Relaxed structures: Ge2SbGaTe5

In Ge2SbGaTe5, every Sb atom was replaced by Sc, In or Bi. Each began in the structure of Ge2SbGaTe5, and the atoms and the lattice relaxed within its symmetry.

Ge2SbGaTe5 (P3m1), relaxed in LDA (GPAW):
{"group": "P3m1", "cell": {"a": 4.107, "c": 16.23}, "sites": [["Ga", "1a", 0, 0, 0.3236], ["Ge", "1b", "1/3", "2/3", 0.9013], ["Ge", "1c", "2/3", "1/3", 0.1113], ["Sb", "1a", 0, 0, 0.6735], ["Te", "1a", 0, 0, 0.0061], ["Te", "1b", "1/3", "2/3", 0.2113], ["Te", "1b", "1/3", "2/3", 0.5655], ["Te", "1c", "2/3", "1/3", 0.408], ["Te", "1c", "2/3", "1/3", 0.7994]]}

Ge2ScGaTe5 (P3m1), unstable to distortion according to a learned potential, relaxed in LDA (GPAW):
{"group": "P3m1", "cell": {"a": 4.024, "c": 16.588}, "sites": [["Ga", "1a", 0, 0, 0.3291], ["Ge", "1b", "1/3", "2/3", 0.9003], ["Ge", "1c", "2/3", "1/3", 0.1118], ["Sc", "1a", 0, 0, 0.6776], ["Te", "1a", 0, 0, 0.9977], ["Te", "1b", "1/3", "2/3", 0.2073], ["Te", "1b", "1/3", "2/3", 0.5822], ["Te", "1c", "2/3", "1/3", 0.4085], ["Te", "1c", "2/3", "1/3", 0.7854]]}

Ge2InGaTe5 (P3m1), unstable to distortion according to a learned potential, relaxed in rev-vdW-DF2 (VASP):
{"group": "P3m1", "cell": {"a": 4.201, "c": 16.63}, "sites": [["Ga", "1a", 0, 0, 0.3257], ["Ge", "1b", "1/3", "2/3", 0.899], ["Ge", "1c", "2/3", "1/3", 0.1095], ["In", "1a", 0, 0, 0.6756], ["Te", "1a", 0, 0, 0.0008], ["Te", "1b", "1/3", "2/3", 0.206], ["Te", "1b", "1/3", "2/3", 0.5814], ["Te", "1c", "2/3", "1/3", 0.4056], ["Te", "1c", "2/3", "1/3", 0.7964]]}

Ge2InGaTe5 (P3m1), unstable to distortion according to a learned potential, relaxed in LDA (GPAW):
{"group": "P3m1", "cell": {"a": 4.11, "c": 16.042}, "sites": [["Ga", "1a", 0, 0, 0.3265], ["Ge", "1b", "1/3", "2/3", 0.8986], ["Ge", "1c", "2/3", "1/3", 0.1101], ["In", "1a", 0, 0, 0.6733], ["Te", "1a", 0, 0, 0.0018], ["Te", "1b", "1/3", "2/3", 0.2085], ["Te", "1b", "1/3", "2/3", 0.5768], ["Te", "1c", "2/3", "1/3", 0.4089], ["Te", "1c", "2/3", "1/3", 0.7954]]}

Ge2BiGaTe5 (P3m1), unstable to distortion according to a learned potential, relaxed in LDA (GPAW):
{"group": "P3m1", "cell": {"a": 4.138, "c": 16.311}, "sites": [["Bi", "1a", 0, 0, 0.6724], ["Ga", "1a", 0, 0, 0.3217], ["Ge", "1b", "1/3", "2/3", 0.9049], ["Ge", "1c", "2/3", "1/3", 0.1119], ["Te", "1a", 0, 0, 0.0085], ["Te", "1b", "1/3", "2/3", 0.2107], ["Te", "1b", "1/3", "2/3", 0.5605], ["Te", "1c", "2/3", "1/3", 0.4045], ["Te", "1c", "2/3", "1/3", 0.8049]]}

Ge2BiGaTe5 (P3m1), unstable to distortion according to a learned potential, relaxed in r2SCAN+rVV10 (VASP):
{"group": "P3m1", "cell": {"a": 4.197, "c": 17.02}, "sites": [["Bi", "1a", 0, 0, 0.68], ["Ga", "1a", 0, 0, 0.3157], ["Ge", "1b", "1/3", "2/3", 0.9067], ["Ge", "1c", "2/3", "1/3", 0.1086], ["Te", "1a", 0, 0, 0.0078], ["Te", "1b", "1/3", "2/3", 0.2055], ["Te", "1b", "1/3", "2/3", 0.5736], ["Te", "1c", "2/3", "1/3", 0.3936], ["Te", "1c", "2/3", "1/3", 0.8086]]}
